Relaxed structures: SrCaGa4

The amount of Na in SrCaGa4 was varied, by putting it in place of one Sr atom in cells of 48 and 24 atoms. In each cell the atoms and the lattice relaxed.

SrCaGa4 (F-43m), relaxed in PBEsol:
{"group": "F-43m", "cell": {"a": 7.96}, "sites": [["Ca", "4c", 0.25, 0.25, 0.25], ["Ga", "16e", 0.1247, 0.1247, 0.6247], ["Sr", "4a", 0, 0, 0]]}

SrCaGa4 (F-43m), relaxed in r2SCAN+rVV10:
{"group": "F-43m", "cell": {"a": 7.985}, "sites": [["Ca", "4c", 0.25, 0.25, 0.25], ["Ga", "16e", 0.1247, 0.1247, 0.6247], ["Sr", "4a", 0, 0, 0]]}

SrCaGa4 (F-43m), relaxed in HISS:
{"group": "F-43m", "cell": {"a": 8.054}, "sites": [["Ca", "4c", 0.25, 0.25, 0.25], ["Ga", "16e", 0.1248, 0.1248, 0.6248], ["Sr", "4a", 0, 0, 0]]}

SrCaGa4 (F-43m), relaxed in HSE06:
{"group": "F-43m", "cell": {"a": 8.087}, "sites": [["Ca", "4c", 0.25, 0.25, 0.25], ["Ga", "16e", 0.1248, 0.1248, 0.6248], ["Sr", "4a", 0, 0, 0]]}

Na substituting for Sr in SrCaGa4 (F-43m), 12.5% Na, relaxed in r2SCAN (doubtful: the k-mesh, or the interpolation on it, may be too coarse):
{"group": "F-43m", "cell": {"a": 15.972}, "sites": [["Ca", "16e", 0.1214, 0.1214, 0.1214], ["Ca", "16e", 0.1247, 0.1247, 0.6247], ["Ga", "16e", 0.1867, 0.1867, 0.8133], ["Ga", "16e", 0.1875, 0.1875, 0.3125], ["Ga", "48h", 0.0619, 0.0619, 0.8134], ["Ga", "48h", 0.0624, 0.0624, 0.3113], ["Na", "4a", 0, 0, 0], ["Sr", "4b", 0, 0, 0.5], ["Sr", "24g", 0.0005, 0.25, 0.25]]}

Na substituting for Sr in SrCaGa4 (F-43m), 12.5% Na, relaxed in PBEsol (doubtful: the k-mesh, or the interpolation on it, may be too coarse):
{"group": "F-43m", "cell": {"a": 15.851}, "sites": [["Ca", "16e", 0.1216, 0.1216, 0.1216], ["Ca", "16e", 0.1246, 0.1246, 0.6246], ["Ga", "16e", 0.1868, 0.1868, 0.8132], ["Ga", "16e", 0.1875, 0.1875, 0.3125], ["Ga", "48h", 0.0621, 0.0621, 0.813], ["Ga", "48h", 0.0625, 0.0625, 0.3114], ["Na", "4a", 0, 0, 0], ["Sr", "4b", 0, 0, 0.5], ["Sr", "24g", 0.0006, 0.25, 0.25]]}

Na substituting for Sr in SrCaGa4 (F-43m), 12.5% Na, relaxed in r2SCAN+rVV10 (doubtful: the k-mesh, or the interpolation on it, may be too coarse):
{"group": "F-43m", "cell": {"a": 15.893}, "sites": [["Ca", "16e", 0.1216, 0.1216, 0.1216], ["Ca", "16e", 0.1247, 0.1247, 0.6247], ["Ga", "16e", 0.1867, 0.1867, 0.8133], ["Ga", "16e", 0.1875, 0.1875, 0.3125], ["Ga", "48h", 0.0619, 0.0619, 0.8134], ["Ga", "48h", 0.0624, 0.0624, 0.3114], ["Na", "4a", 0, 0, 0], ["Sr", "4b", 0, 0, 0.5], ["Sr", "24g", 0.0005, 0.25, 0.25]]}

Na substituting for Sr in SrCaGa4 (F-43m), 12.5% Na, relaxed in HISS (doubtful: the k-mesh, or the interpolation on it, may be too coarse):
{"group": "F-43m", "cell": {"a": 16.025}, "sites": [["Ca", "16e", 0.1215, 0.1215, 0.1215], ["Ca", "16e", 0.1246, 0.1246, 0.6246], ["Ga", "16e", 0.1865, 0.1865, 0.8135], ["Ga", "16e", 0.1873, 0.1873, 0.3127], ["Ga", "48h", 0.0621, 0.0621, 0.8129], ["Ga", "48h", 0.0626, 0.0626, 0.3112], ["Na", "4a", 0, 0, 0], ["Sr", "4b", 0, 0, 0.5], ["Sr", "24g", 0.0005, 0.25, 0.25]]}

Na substituting for Sr in SrCaGa4 (F-43m), 12.5% Na, relaxed in HSE06 (doubtful: the k-mesh, or the interpolation on it, may be too coarse):
{"group": "F-43m", "cell": {"a": 16.093}, "sites": [["Ca", "16e", 0.1213, 0.1213, 0.1213], ["Ca", "16e", 0.1246, 0.1246, 0.6246], ["Ga", "16e", 0.1866, 0.1866, 0.8134], ["Ga", "16e", 0.1874, 0.1874, 0.3126], ["Ga", "48h", 0.0621, 0.0621, 0.813], ["Ga", "48h", 0.0626, 0.0626, 0.3112], ["Na", "4a", 0, 0, 0], ["Sr", "4b", 0, 0, 0.5], ["Sr", "24g", 0.0006, 0.25, 0.25]]}

Na substituting for Sr in SrCaGa4 (F-43m), 25% Na, relaxed in r2SCAN:
{"group": "P-43m", "cell": {"a": 7.987}, "sites": [["Ca", "4e", 0.2425, 0.2425, 0.2425], ["Ga", "4e", 0.3749, 0.3749, 0.6251], ["Ga", "12i", 0.1236, 0.1236, 0.6271], ["Na", "1a", 0, 0, 0], ["Sr", "3c", 0, 0.5, 0.5]]}

Na substituting for Sr in SrCaGa4 (F-43m), 25% Na, relaxed in PBEsol:
{"group": "P-43m", "cell": {"a": 7.929}, "sites": [["Ca", "4e", 0.2425, 0.2425, 0.2425], ["Ga", "4e", 0.3749, 0.3749, 0.6251], ["Ga", "12i", 0.1238, 0.1238, 0.6265], ["Na", "1a", 0, 0, 0], ["Sr", "3c", 0, 0.5, 0.5]]}

Na substituting for Sr in SrCaGa4 (F-43m), 25% Na, relaxed in r2SCAN+rVV10:
{"group": "P-43m", "cell": {"a": 7.947}, "sites": [["Ca", "4e", 0.2428, 0.2428, 0.2428], ["Ga", "4e", 0.3748, 0.3748, 0.6252], ["Ga", "12i", 0.1235, 0.1235, 0.6272], ["Na", "1a", 0, 0, 0], ["Sr", "3c", 0, 0.5, 0.5]]}

Na substituting for Sr in SrCaGa4 (F-43m), 25% Na, relaxed in HISS:
{"group": "P-43m", "cell": {"a": 8.022}, "sites": [["Ca", "4e", 0.2426, 0.2426, 0.2426], ["Ga", "4e", 0.3748, 0.3748, 0.6252], ["Ga", "12i", 0.1237, 0.1237, 0.627], ["Na", "1a", 0, 0, 0], ["Sr", "3c", 0, 0.5, 0.5]]}

Na substituting for Sr in SrCaGa4 (F-43m), 25% Na, relaxed in HSE06:
{"group": "P-43m", "cell": {"a": 8.054}, "sites": [["Ca", "4e", 0.2421, 0.2421, 0.2421], ["Ga", "4e", 0.3749, 0.3749, 0.6251], ["Ga", "12i", 0.1237, 0.1237, 0.627], ["Na", "1a", 0, 0, 0], ["Sr", "3c", 0, 0.5, 0.5]]}
